Relaxed structures: Cu2ZnSnS4

In Cu2ZnSnS4, every Sn atom was replaced by Si, V or Hf. Each began in the structure of Cu2ZnSnS4, and the atoms and the lattice relaxed within its symmetry.

Cu2ZnSnS4 (I-4), relaxed in r2SCAN (VASP):
{"group": "I-4", "cell": {"a": 5.413, "c": 10.821}, "sites": [["Cu", "2a", 0, 0, 0], ["Cu", "2d", 0, 0.5, 0.75], ["S", "8g", 0.2359, 0.7423, 0.8791], ["Sn", "2c", 0, 0.5, 0.25], ["Zn", "2b", 0, 0, 0.5]]}

Cu2ZnSnS4 (I-4), relaxed in r2SCANh (VASP):
{"group": "I-4", "cell": {"a": 5.413, "c": 10.812}, "sites": [["Cu", "2a", 0, 0, 0], ["Cu", "2d", 0, 0.5, 0.75], ["S", "8g", 0.2387, 0.7436, 0.8785], ["Sn", "2c", 0, 0.5, 0.25], ["Zn", "2b", 0, 0, 0.5]]}

Cu2ZnSiS4 (I-4), relaxed in r2SCAN (VASP):
{"group": "I-4", "cell": {"a": 5.262, "c": 10.348}, "sites": [["Cu", "2a", 0, 0, 0], ["Cu", "2d", 0, 0.5, 0.75], ["S", "8g", 0.2331, 0.2601, 0.131], ["Si", "2c", 0, 0.5, 0.25], ["Zn", "2b", 0, 0, 0.5]]}

Cu2ZnVS4 (I-4), spin-polarized, relaxed in PBEsol (VASP):
{"group": "I-4", "cell": {"a": 5.26, "c": 10.371}, "sites": [["Cu", "2a", 0, 0, 0], ["Cu", "2d", 0, 0.5, 0.75], ["S", "8g", 0.2419, 0.2492, 0.1282], ["V", "2c", 0, 0.5, 0.25], ["Zn", "2b", 0, 0, 0.5]]}

Cu2ZnHfS4 (I-4), relaxed in r2SCAN (VASP) (doubtful):
{"group": "I-4", "cell": {"a": 5.382, "c": 10.884}, "sites": [["Cu", "2a", 0, 0, 0], ["Cu", "2d", 0, 0.5, 0.75], ["Hf", "2c", 0, 0.5, 0.25], ["S", "8g", 0.2405, 0.7444, 0.8778], ["Zn", "2b", 0, 0, 0.5]]}

Cu2ZnHfS4 (I-4), relaxed in r2SCANh (VASP):
{"group": "I-4", "cell": {"a": 5.389, "c": 10.884}, "sites": [["Cu", "2a", 0, 0, 0], ["Cu", "2d", 0, 0.5, 0.75], ["Hf", "2c", 0, 0.5, 0.25], ["S", "8g", 0.2422, 0.7449, 0.8776], ["Zn", "2b", 0, 0, 0.5]]}

Cu2ZnVS4 (I-4), held on the lattice of Cu2ZnSnS4, spin-polarized, relaxed in r2SCAN (VASP):
{"group": "I-4", "cell": {"a": 5.413, "c": 10.822}, "sites": [["Cu", "2a", 0, 0, 0], ["Cu", "2d", 0, 0.5, 0.75], ["S", "8g", 0.2415, 0.2528, 0.1281], ["V", "2c", 0, 0.5, 0.25], ["Zn", "2b", 0, 0, 0.5]]}

Cu2ZnVS4 (I-4), held on the lattice of Cu2ZnSnS4, spin-polarized, relaxed in PBEsol (VASP):
{"group": "I-4", "cell": {"a": 5.376, "c": 10.761}, "sites": [["Cu", "2a", 0, 0, 0], ["Cu", "2d", 0, 0.5, 0.75], ["S", "8g", 0.2396, 0.2519, 0.1291], ["V", "2c", 0, 0.5, 0.25], ["Zn", "2b", 0, 0, 0.5]]}
